Relaxed structures: BaSnBi2

In BaSnBi2, every Sn atom was replaced by Si, Ge or Pb. Each began in the structure of BaSnBi2, and the atoms and the lattice relaxed within its symmetry.

BaSnBi2 (Cmcm), relaxed in LDA (SIESTA):
{"group": "Cmcm", "cell": {"a": 4.738, "b": 12.269, "c": 9.116}, "sites": [["Ba", "4c", 0, 0.0639, 0.25], ["Bi", "8f", 0, 0.3754, 0.0482], ["Sn", "4c", 0, 0.22, 0.75]]}

BaSiBi2 (Cmcm), relaxed in PBEsol (VASP):
{"group": "Cmcm", "cell": {"a": 4.449, "b": 11.824, "c": 9.085}, "sites": [["Ba", "4c", 0, 0.0706, 0.25], ["Bi", "8f", 0, 0.3609, 0.0561], ["Si", "4c", 0, 0.2158, 0.75]]}

BaSiBi2 (Cmcm), relaxed in LDA (SIESTA):
{"group": "Cmcm", "cell": {"a": 4.436, "b": 11.788, "c": 9.083}, "sites": [["Ba", "4c", 0, 0.0712, 0.25], ["Bi", "8f", 0, 0.3635, 0.0534], ["Si", "4c", 0, 0.214, 0.75]]}

BaGeBi2 (Cmcm), unstable to distortion according to a learned potential, relaxed in PBEsol (VASP):
{"group": "Cmcm", "cell": {"a": 4.593, "b": 11.768, "c": 9.109}, "sites": [["Ba", "4c", 0, 0.0692, 0.25], ["Bi", "8f", 0, 0.3655, 0.0506], ["Ge", "4c", 0, 0.2153, 0.75]]}

BaGeBi2 (Cmcm), unstable to distortion according to a learned potential, relaxed in LDA (SIESTA):
{"group": "Cmcm", "cell": {"a": 4.564, "b": 11.759, "c": 9.116}, "sites": [["Ba", "4c", 0, 0.0695, 0.25], ["Bi", "8f", 0, 0.3669, 0.0488], ["Ge", "4c", 0, 0.2144, 0.75]]}

BaPbBi2 (Cmcm), relaxed in PBEsol (VASP):
{"group": "Cmcm", "cell": {"a": 4.95, "b": 12.611, "c": 8.958}, "sites": [["Ba", "4c", 0, 0.0621, 0.25], ["Bi", "8f", 0, 0.381, 0.0482], ["Pb", "4c", 0, 0.2183, 0.75]]}

BaPbBi2 (Cmcm), relaxed in LDA (SIESTA):
{"group": "Cmcm", "cell": {"a": 4.825, "b": 12.505, "c": 9.093}, "sites": [["Ba", "4c", 0, 0.0618, 0.25], ["Bi", "8f", 0, 0.3793, 0.0445], ["Pb", "4c", 0, 0.2185, 0.75]]}

BaPbBi2 (Cmcm), held on the lattice of BaSnBi2, relaxed in r2SCAN (VASP):
{"group": "Cmcm", "cell": {"a": 4.895, "b": 12.58, "c": 9.169}, "sites": [["Ba", "4c", 0, 0.0603, 0.25], ["Bi", "8f", 0, 0.381, 0.0432], ["Pb", "4c", 0, 0.2185, 0.75]]}

BaPbBi2 (Cmcm), held on the lattice of BaSnBi2, relaxed in PBEsol (VASP):
{"group": "Cmcm", "cell": {"a": 4.825, "b": 12.312, "c": 9.038}, "sites": [["Ba", "4c", 0, 0.0615, 0.25], ["Bi", "8f", 0, 0.3789, 0.0475], ["Pb", "4c", 0, 0.2207, 0.75]]}

BaPbBi2 (Cmcm), held on the lattice of BaSnBi2, relaxed in LDA (SIESTA):
{"group": "Cmcm", "cell": {"a": 4.737, "b": 12.269, "c": 9.118}, "sites": [["Ba", "4c", 0, 0.0614, 0.25], ["Bi", "8f", 0, 0.378, 0.0445], ["Pb", "4c", 0, 0.2204, 0.75]]}
